Relaxed structures: Ga2TeS

One point defect at a time was put into Ga2TeS: Ga-on-S antisite (site 3 of 3); Te-on-S antisite (site 3 of 3); Ga vacancy (site 1 of 6). The perfect cell has 36 atoms. Its lattice was held, and the atoms relaxed.

Ga2TeS (Cm), relaxed in r2SCAN+D3(BJ):
{"group": "Cm", "cell": {"a": 16.556, "b": 3.864, "c": 10.377, "beta": 107.34}, "sites": [["Ga", "2a", 0.0696, 0.5, 0.0725], ["Ga", "2a", 0.135, 0, 0.4197], ["Ga", "2a", 0.2517, 0, 0.323], ["Ga", "2a", 0.2566, 0.5, 0.7061], ["Ga", "2a", 0.3596, 0.5, 0.5863], ["Ga", "2a", 0.4355, 0, 0.8951], ["S", "2a", 0.3409, 0.5, 0.3579], ["S", "2a", 0.3548, 0.5, 0.9212], ["S", "2a", 0.4436, 0, 0.6725], ["Te", "2a", 0.0306, 0.5, 0.3054], ["Te", "2a", 0.1465, 0, 0.6797], ["Te", "2a", 0.1756, 0, 0.0606]]}

Ga2TeS (Cm), relaxed in rVV10:
{"group": "Cm", "cell": {"a": 16.45, "b": 3.955, "c": 10.376, "beta": 105.02}, "sites": [["Ga", "2a", 0.0708, 0.5, 0.0709], ["Ga", "2a", 0.1313, 0, 0.4214], ["Ga", "2a", 0.252, 0, 0.32], ["Ga", "2a", 0.2558, 0.5, 0.7111], ["Ga", "2a", 0.3615, 0.5, 0.5842], ["Ga", "2a", 0.4361, 0, 0.8952], ["S", "2a", 0.3428, 0.5, 0.3527], ["S", "2a", 0.3532, 0.5, 0.9257], ["S", "2a", 0.4465, 0, 0.6681], ["Te", "2a", 0.027, 0.5, 0.3088], ["Te", "2a", 0.1437, 0, 0.6861], ["Te", "2a", 0.1794, 0, 0.0557]]}

A neutral Ga-on-S antisite (site 3 of 3) in Ga2TeS (Cm), 36-atom cell, relaxed in r2SCAN+D3(BJ):
36
Lattice="-8.2771 5.7957 0.1105 8.2771 5.7957 -0.1105 2.9608 0 -9.9461" pbc="T T T"
Te 5.704 3.864 -9.368
Te 5.604 7.739 -9.4
Te -2.673 5.784 -9.29
Ga 3.878 1.97 -9.226
Ga 3.878 5.758 -9.226
Ga 3.844 9.659 -9.139
Te 2.543 1.959 -6.904
Te 2.543 5.768 -6.904
Ga 6.19 3.864 -6.765
Ga 6.1 7.749 -6.806
Te 2.423 9.659 -6.848
Ga -2.177 5.775 -6.695
S 7.503 5.88 -6.532
S -0.796 3.864 -6.364
S -0.774 7.643 -6.421
Ga 3.971 3.864 -5.789
Ga 3.89 7.733 -5.811
Ga -4.387 5.79 -5.701
Ga 7.443 5.931 -4.208
Ga -1.151 3.864 -4.089
Ga -0.834 7.592 -4.097
Ga 0.154 9.659 -3.291
S 0.082 2.078 -3.216
Te 3.501 3.864 -3.198
S 0.082 5.65 -3.216
Te 3.355 7.693 -3.23
Te -4.922 5.83 -3.12
Ga 5.266 5.8 -3.052
Ga -3.218 3.864 -2.886
Ga -3.011 7.723 -2.942
Ga -0.781 1.97 -1.006
Ga -0.781 5.757 -1.006
Ga -0.819 9.659 -0.951
S -2.232 3.864 -0.757
S 6.087 5.842 -0.842
S -2.19 7.681 -0.732

A neutral Ga-on-S antisite (site 3 of 3) in Ga2TeS (Cm), 36-atom cell, relaxed in rVV10:
36
Lattice="-8.225 5.932 -0.0493 8.225 5.932 0.0493 2.7494 0 -10.0049" pbc="T T T"
Te -2.743 5.915 -9.499
Te 5.561 3.955 -9.411
Te 5.482 7.926 -9.449
Ga 3.709 2.004 -9.284
Ga 3.709 5.905 -9.284
Ga 3.634 9.887 -9.194
Te 2.307 2.001 -6.917
Te 2.307 5.909 -6.917
Ga 5.987 3.955 -6.751
Ga -2.294 5.9 -6.845
Ga 5.931 7.942 -6.795
Te 2.109 9.887 -6.774
S -0.872 3.955 -6.499
S 7.332 6.01 -6.481
S -0.893 7.831 -6.53
Ga -4.56 5.919 -5.854
Ga 3.727 3.955 -5.754
Ga 3.665 7.923 -5.804
Ga -1.165 3.955 -4.174
Ga -0.917 7.85 -4.158
Ga 7.308 5.992 -4.108
Ga 0.656 9.887 -3.494
S 0.064 2.087 -3.304
S 0.064 5.822 -3.304
Te -5.042 5.94 -3.205
Te 3.183 7.901 -3.156
Te 3.306 3.955 -3.095
Ga -3.268 3.955 -2.942
Ga 5.122 5.915 -2.882
Ga -3.103 7.926 -2.931
Ga -0.775 9.887 -1.083
Ga -0.787 2.012 -1.03
Ga -0.787 5.897 -1.03
S -2.276 3.955 -0.768
S 6.016 5.962 -0.667
S -2.209 7.879 -0.716

A neutral Te-on-S antisite (site 3 of 3) in Ga2TeS (Cm), 36-atom cell, relaxed in r2SCAN+D3(BJ):
36
Lattice="-8.2771 5.7957 0.1105 8.2771 5.7957 -0.1105 2.9608 0 -9.9461" pbc="T T T"
Te 5.682 3.864 -9.407
Te 5.612 7.76 -9.396
Te -2.665 5.764 -9.286
Ga 3.882 1.942 -9.247
Ga 3.882 5.786 -9.247
Ga 3.805 9.659 -9.106
Te 2.557 1.935 -6.917
Te 2.557 5.793 -6.917
Ga 6.176 3.864 -6.815
Ga 6.135 7.742 -6.819
Te 2.52 9.659 -6.776
Ga -2.142 5.782 -6.709
S 7.523 5.836 -6.534
S -0.764 3.864 -6.373
S -0.754 7.687 -6.423
Ga 3.963 3.864 -5.823
Ga 3.948 7.708 -5.768
Ga -4.329 5.815 -5.658
Ga 7.217 5.895 -4.258
Ga -1.128 3.864 -4.101
Ga -1.06 7.628 -4.148
S 0.043 1.993 -3.254
S 0.043 5.735 -3.254
Te 3.436 3.864 -3.239
Te 3.415 7.673 -3.183
Te 0.38 9.659 -3.236
Te -4.862 5.85 -3.073
Ga 5.188 5.786 -3.003
Ga -3.181 3.864 -2.876
Ga -3.089 7.738 -2.893
Ga -0.772 1.95 -1.033
Ga -0.772 5.777 -1.033
S 6.076 5.822 -0.854
Ga -0.833 9.659 -0.869
S -2.194 3.864 -0.758
S -2.201 7.701 -0.744

A neutral Te-on-S antisite (site 3 of 3) in Ga2TeS (Cm), 36-atom cell, relaxed in rVV10:
36
Lattice="-8.225 5.932 -0.0493 8.225 5.932 0.0493 2.7494 0 -10.0049" pbc="T T T"
Te 5.543 3.955 -9.456
Te -2.753 5.897 -9.495
Te 5.472 7.944 -9.445
Ga 3.707 1.986 -9.295
Ga 3.707 5.924 -9.295
Ga 3.623 9.887 -9.158
Te 2.342 1.98 -6.914
Ga -2.243 5.915 -6.861
Te 2.342 5.929 -6.914
Ga 6.021 3.955 -6.805
Ga 5.982 7.927 -6.812
Te 2.307 9.887 -6.774
S -0.829 7.862 -6.567
S -0.835 3.955 -6.511
S 7.396 5.979 -6.517
Ga 3.763 3.955 -5.794
Ga -4.472 5.951 -5.791
Ga 3.753 7.89 -5.742
Ga -1.162 3.955 -4.189
Ga 7.122 6.043 -4.195
Ga -1.103 7.799 -4.244
S 0.04 2.041 -3.336
S 0.04 5.868 -3.336
Te 0.351 9.887 -3.325
Te 3.293 3.955 -3.147
Te -4.954 5.991 -3.139
Te 3.271 7.85 -3.09
Ga -3.243 3.955 -2.921
Ga 5.075 5.924 -2.887
Ga -3.15 7.917 -2.936
Ga -0.779 1.998 -1.054
Ga -0.779 5.911 -1.054
Ga -0.853 9.887 -0.886
S -2.235 3.955 -0.761
S 5.977 5.965 -0.697
S -2.248 7.877 -0.746

A neutral Ga vacancy (site 1 of 6) in Ga2TeS (Cm), 36-atom cell, relaxed in r2SCAN+D3(BJ):
35
Lattice="-8.2771 5.7957 0.1105 8.2771 5.7957 -0.1105 2.9608 0 -9.9461" pbc="T T T"
Te 5.669 3.854 -9.385
Te 5.669 7.737 -9.385
Te -2.662 5.796 -9.284
Ga 3.854 1.953 -9.242
Ga 3.905 5.796 -9.245
Ga 3.854 9.638 -9.242
Te 2.535 1.956 -6.901
Te 2.551 5.796 -6.918
Te 2.535 9.636 -6.901
Ga 6.28 3.984 -6.786
Ga 6.28 7.608 -6.786
Ga -2.153 5.796 -6.69
S 7.587 5.796 -6.444
S -0.794 3.878 -6.34
S -0.794 7.714 -6.34
Ga 4.012 3.881 -5.89
Ga 4.012 7.71 -5.89
Ga -4.377 5.796 -5.707
Ga -1.01 3.874 -4.045
Ga -1.01 7.717 -4.045
S -0.031 2.006 -3.267
Te 3.415 3.815 -3.28
Te 3.415 7.776 -3.28
S -0.031 9.585 -3.267
S 0.077 5.796 -3.209
Te -4.978 5.796 -3.128
Ga -3.127 3.953 -2.887
Ga -3.127 7.638 -2.887
Ga 4.841 5.796 -2.546
Ga -0.694 2.072 -1.127
Ga -0.694 9.519 -1.127
Ga -0.773 5.796 -1.008
S 6.245 5.796 -0.868
S -2.202 3.903 -0.733
S -2.202 7.689 -0.733

A neutral Ga vacancy (site 1 of 6) in Ga2TeS (Cm), 36-atom cell, relaxed in rVV10:
35
Lattice="-8.225 5.932 -0.0493 8.225 5.932 0.0493 2.7494 0 -10.0049" pbc="T T T"
Te -2.746 5.932 -9.484
Te 5.529 3.951 -9.415
Te 5.529 7.913 -9.415
Ga 3.672 1.996 -9.287
Ga 3.712 5.932 -9.294
Ga 3.672 9.868 -9.287
Te 2.284 1.995 -6.91
Te 2.307 5.932 -6.913
Te 2.284 9.869 -6.91
Ga 6.095 4.084 -6.762
Ga -2.279 5.932 -6.835
Ga 6.095 7.78 -6.762
S -0.894 3.964 -6.474
S -0.894 7.9 -6.474
S 7.378 5.932 -6.256
Ga 3.774 3.959 -5.862
Ga 3.774 7.905 -5.862
Ga -4.554 5.932 -5.846
Ga -1.022 3.964 -4.133
Ga -1.022 7.9 -4.133
S 0.056 2.103 -3.346
S 0.077 5.932 -3.294
S 0.056 9.761 -3.346
Te 3.258 3.907 -3.185
Te -5.051 5.932 -3.201
Te 3.258 7.957 -3.185
Ga -3.175 4.028 -2.945
Ga -3.175 7.836 -2.945
Ga 4.777 5.932 -2.53
Ga -0.664 2.128 -1.17
Ga -0.664 9.736 -1.17
Ga -0.788 5.932 -1.03
S 6.205 5.932 -0.808
S -2.234 3.983 -0.748
S -2.234 7.881 -0.748
